Monoclinic Ge10SSeTe8 from first principles

Ge10SSeTe8 was derived from Pb10SSeTe8 (C2/m; itself made from Pb5SeTe4 by substitution) by replacing Pb by Ge.

Structure relaxed by PBEsol in the program GPAW. Also run on that structure: the hybrid HSE06 (VASP). Relaxed separately: the machine-learned potential PET-OMat-S.

Computing times, on virtual CPUs of a shared Intel Xeon server
Method | k-points | One run
PBEsol (GPAW) | 8×4×8 | 20 min on 8 CPUs
HSE06 (VASP) | 4×2×4 | not given
PET-OMat-S | n/a | under 1 s on 1 CPU
One run is the wall time to compute the 20-atom cell from scratch, at fixed geometry with those k-points, plus any analysis of its bands, orbitals and charges, which differs between methods.

A machine-learned potential finds that this structure, once disturbed, distorts and gains at least 32 meV per atom. Spin-orbit coupling is left out of the properties listed below, though the crystal holds Te. The formation energy's elemental references include the S8 molecule. A review of the runs doubts the band gap from PBEsol (GPAW), as a threshold in the analysis may have set a very small gap to zero, or decided whether a gap counts as direct.

Property | PBEsol | HSE06 | PET-OMat-S
Band gap (eV) | 0.00 | 0.23 | n/a
Formation energy (eV/atom) | −0.105 | n/a | −0.082
Volume per atom (Å³) | 24.57 | n/a | 26.48

It has no band gap in PBEsol.

At 0 K, PET-OMat-S finds it unstable, with imaginary vibration at the zone centre (down to 130i cm⁻¹).

Monoclinic, C2/m (No. 12), with a = 29.288 Å, b = 4.117 Å, c = 8.233 Å, β = 98.1°
S 2b (0, 1/2, 0)
Se 2d (0, 1/2, 1/2)
Te 4i (0.0994, 0, 0.300), 4i (0.3013, 0, 0.400), 4i (0.0996, 0, 0.800), 4i (0.6975, 0, 0.099)
Ge 4i (0.2013, 0, 0.350), 4i (0.4050, 0, 0.452), 4i (0.0002, 0, 0.756), 4i (0.7979, 0, 0.149), 4i (0.5917, 0, 0.046)